Relaxed structures: Cd2Zn3S4Se

Films of Cd2Zn3S4Se with (100) faces were cut to different thicknesses. Each has the bulk's composition, and bare surfaces. Indices refer to the conventional cell of the ordered crystal (Imm2). On the tetragonal axes of the simpler crystal in which S and Se aren't told apart, (100) is of the type {100}. The in-plane lattice was held at the bulk's, and all atoms relaxed.

The (100) surface of Cd2Zn3S4Se (Imm2), 3.9 Å film, relaxed in HSE06:
20
Lattice="28.536 0 0 0 3.9947 0 0 0 14.9636" pbc="T T F"
Se 21.743 0 5.779
S 27.074 0 6.266
S 4.591 0 6.411
S 16.056 0 6.61
S 10.051 0 6.683
Zn 22.71 1.997 6.7
Cd 28.244 1.997 7.07
Zn 16.985 1.997 7.3
Cd 5.63 1.997 7.395
Zn 10.999 1.997 7.353
Cd 19.898 0 7.569
Zn 25.267 0 7.611
Zn 2.717 0 7.664
Cd 13.976 0 7.894
Zn 8.442 0 8.263
S 24.319 1.997 8.281
S 1.788 1.997 8.354
S 18.859 1.997 8.553
S 12.806 1.997 8.698
Se 7.475 1.997 9.185

The (100) surface of Cd2Zn3S4Se (Imm2), 3.9 Å film, relaxed in PBEsol:
20
Lattice="28.2477 0 0 0 3.9454 0 0 0 14.9636" pbc="T T F"
Se 21.599 0 5.939
S 4.481 0 6.379
S 9.956 0 6.445
S 26.759 0 6.422
S 15.917 0 6.509
Zn 22.516 1.973 6.922
Zn 10.881 1.973 7.158
Cd 27.946 1.973 7.227
Cd 5.561 1.973 7.34
Zn 16.809 1.973 7.254
Cd 19.685 0 7.623
Zn 2.685 0 7.709
Cd 13.822 0 7.737
Zn 25.005 0 7.806
Zn 8.392 0 8.042
S 1.793 1.973 8.454
S 12.635 1.973 8.541
S 24.08 1.973 8.519
S 18.605 1.973 8.585
Se 7.476 1.973 9.025

The (100) surface of Cd2Zn3S4Se (Imm2), 3.9 Å film, relaxed in r2SCAN:
20
Lattice="28.4868 0 0 0 3.972 0 0 0 14.9636" pbc="T T F"
Se 21.813 0 5.8
S 4.63 0 6.416
S 26.914 0 6.372
S 9.977 0 6.514
S 16.049 0 6.675
Zn 22.716 1.986 6.784
Cd 28.134 1.986 7.139
Zn 10.914 1.986 7.202
Cd 5.677 1.986 7.421
Zn 16.975 1.986 7.357
Cd 19.921 0 7.542
Zn 2.732 0 7.607
Cd 13.89 0 7.825
Zn 25.157 0 7.762
Zn 8.473 0 8.18
S 1.806 1.986 8.288
S 24.221 1.986 8.45
S 18.873 1.986 8.547
S 12.671 1.986 8.591
Se 7.57 1.986 9.163

The (100) surface of Cd2Zn3S4Se (Imm2), 5.9 Å film, relaxed in HSE06:
30
Lattice="28.536 0 0 0 3.9947 0 0 0 16.9273" pbc="T T F"
Se 21.61 0 6.201
S 15.915 0 6.338
S 4.081 0 6.403
S 26.894 0 6.406
S 10.159 0 6.45
Cd 5.436 1.997 6.779
Zn 16.932 1.997 6.845
Zn 22.756 1.997 6.844
Cd 28.244 1.997 6.804
Zn 11.202 1.997 6.887
Zn 2.933 0 8.464
Zn 8.931 0 8.464
Cd 14.498 0 8.464
Cd 20.2 0 8.464
Zn 25.748 0 8.464
S 1.6 1.997 8.464
Se 7.448 1.997 8.464
S 12.901 1.997 8.464
S 18.589 1.997 8.464
S 24.403 1.997 8.464
Zn 11.202 1.997 10.04
Cd 5.436 1.997 10.148
Zn 16.932 1.997 10.082
Zn 22.756 1.997 10.083
Cd 28.244 1.997 10.123
S 4.081 0 10.524
S 10.159 0 10.477
S 26.894 0 10.521
S 15.915 0 10.589
Se 21.61 0 10.726

The (100) surface of Cd2Zn3S4Se (Imm2), 5.9 Å film, relaxed in PBEsol:
30
Lattice="28.2477 0 0 0 3.9454 0 0 0 16.9273" pbc="T T F"
Se 21.383 0 6.2
S 15.755 0 6.335
S 4.024 0 6.411
S 26.59 0 6.412
S 10.06 0 6.454
Cd 5.378 1.973 6.84
Zn 11.089 1.973 6.935
Zn 16.751 1.973 6.892
Zn 22.505 1.973 6.892
Cd 27.938 1.973 6.863
Zn 2.92 0 8.464
Zn 8.88 0 8.464
Cd 14.386 0 8.464
Cd 20.023 0 8.464
Zn 25.489 0 8.464
S 1.602 1.973 8.464
Se 7.409 1.973 8.464
S 12.795 1.973 8.464
S 18.416 1.973 8.464
S 24.161 1.973 8.464
Zn 11.089 1.973 9.993
Zn 16.751 1.973 10.035
Zn 22.505 1.973 10.035
Cd 5.378 1.973 10.088
Cd 27.938 1.973 10.065
S 4.024 0 10.516
S 10.06 0 10.473
S 26.59 0 10.515
S 15.755 0 10.592
Se 21.383 0 10.727

The (100) surface of Cd2Zn3S4Se (Imm2), 5.9 Å film, relaxed in r2SCAN:
30
Lattice="28.4868 0 0 0 3.972 0 0 0 16.9273" pbc="T T F"
Se 21.582 0 6.197
S 15.902 0 6.333
S 4.059 0 6.41
S 26.814 0 6.411
S 10.151 0 6.456
Cd 5.428 1.986 6.811
Cd 28.178 1.986 6.832
Zn 11.181 1.986 6.915
Zn 16.9 1.986 6.869
Zn 22.707 1.986 6.867
Zn 2.93 0 8.464
Zn 8.941 0 8.464
Cd 14.495 0 8.464
Cd 20.185 0 8.464
Zn 25.69 0 8.464
S 1.605 1.986 8.464
Se 7.464 1.986 8.464
S 12.884 1.986 8.464
S 18.559 1.986 8.464
S 24.354 1.986 8.464
Zn 11.181 1.986 10.013
Cd 5.428 1.986 10.116
Zn 16.9 1.986 10.058
Zn 22.707 1.986 10.061
Cd 28.178 1.986 10.095
S 4.059 0 10.517
S 10.151 0 10.471
S 26.814 0 10.516
S 15.902 0 10.594
Se 21.582 0 10.73

The (100) surface of Cd2Zn3S4Se (Imm2), 7.9 Å film, relaxed in HSE06:
40
Lattice="28.536 0 0 0 3.9947 0 0 0 18.8909" pbc="T T F"
S 10.187 0 6.191
S 3.908 0 6.26
S 16.078 0 6.267
Se 21.753 0 6.355
S 26.789 0 6.563
Cd 5.247 1.997 6.711
Zn 11.162 1.997 6.77
Zn 16.998 1.997 6.952
Cd 28.117 1.997 7.06
Zn 22.804 1.997 7.168
Zn 8.803 0 8.054
Cd 14.405 0 8.138
Se 7.359 1.997 8.201
Zn 2.842 0 8.313
S 12.844 1.997 8.338
Cd 20.133 0 8.409
Zn 25.693 0 8.591
S 1.555 1.997 8.557
S 18.562 1.997 8.639
S 24.39 1.997 8.823
S 10.122 0 10.068
S 4.294 0 10.251
S 15.823 0 10.334
Zn 11.425 1.997 10.3
Cd 5.865 1.997 10.482
S 27.112 0 10.553
Zn 17.11 1.997 10.578
Se 21.627 0 10.69
Cd 0.137 1.997 10.753
Zn 23.071 1.997 10.837
Zn 8.536 0 11.722
Cd 13.849 0 11.831
Zn 2.73 0 11.939
Zn 25.43 0 12.121
Cd 19.515 0 12.18
S 12.521 1.997 12.328
Se 7.485 1.997 12.536
S 1.81 1.997 12.624
S 18.176 1.997 12.631
S 24.455 1.997 12.7

The (100) surface of Cd2Zn3S4Se (Imm2), 7.9 Å film, relaxed in PBEsol:
40
Lattice="28.2477 0 0 0 3.9454 0 0 0 18.8909" pbc="T T F"
S 10.065 0 6.197
S 3.837 0 6.3
S 15.92 0 6.257
Se 21.555 0 6.364
S 26.503 0 6.6
Cd 5.171 1.973 6.802
Zn 11.023 1.973 6.812
Zn 16.812 1.973 6.987
Zn 22.572 1.973 7.226
Cd 27.819 1.973 7.161
Zn 8.729 0 8.064
Cd 14.27 0 8.123
Se 7.299 1.973 8.226
S 12.713 1.973 8.335
Zn 2.824 0 8.353
Cd 19.952 0 8.407
Zn 25.442 0 8.622
S 1.556 1.973 8.604
S 18.383 1.973 8.635
S 24.156 1.973 8.849
S 10.032 0 10.042
S 4.259 0 10.256
S 15.68 0 10.287
Zn 11.318 1.973 10.269
Cd 5.828 1.973 10.484
Zn 16.947 1.973 10.538
S 26.837 0 10.556
Se 21.422 0 10.665
Cd 0.147 1.973 10.768
Zn 22.853 1.973 10.827
Zn 8.448 0 11.664
Cd 13.695 0 11.73
Zn 2.688 0 11.904
Cd 19.295 0 12.089
Zn 25.147 0 12.079
S 12.379 1.973 12.291
Se 7.432 1.973 12.527
S 1.797 1.973 12.634
S 17.961 1.973 12.591
S 24.189 1.973 12.694

The (100) surface of Cd2Zn3S4Se (Imm2), 7.9 Å film, relaxed in r2SCAN:
40
Lattice="28.4868 0 0 0 3.972 0 0 0 18.8909" pbc="T T F"
S 10.165 0 6.2
S 3.87 0 6.28
S 16.074 0 6.26
Se 21.747 0 6.357
S 26.717 0 6.58
Cd 5.219 1.986 6.764
Zn 11.124 1.986 6.797
Zn 16.97 1.986 6.974
Cd 28.054 1.986 7.113
Zn 22.773 1.986 7.193
Zn 8.797 0 8.058
Cd 14.386 0 8.119
Se 7.36 1.986 8.203
Zn 2.835 0 8.331
S 12.812 1.986 8.338
Cd 20.119 0 8.404
Zn 25.644 0 8.605
S 1.56 1.986 8.582
S 18.533 1.986 8.643
S 24.35 1.986 8.836
S 10.107 0 10.055
S 4.29 0 10.248
S 15.804 0 10.309
Zn 11.401 1.986 10.286
Cd 5.876 1.986 10.487
S 27.056 0 10.553
Zn 17.079 1.986 10.559
Se 21.604 0 10.687
Cd 0.143 1.986 10.772
Zn 23.041 1.986 10.833
Zn 8.53 0 11.697
Cd 13.81 0 11.778
Zn 2.726 0 11.917
Cd 19.462 0 12.127
Zn 25.368 0 12.094
S 12.474 1.986 12.311
Se 7.503 1.986 12.534
S 1.831 1.986 12.631
S 18.114 1.986 12.611
S 24.409 1.986 12.691
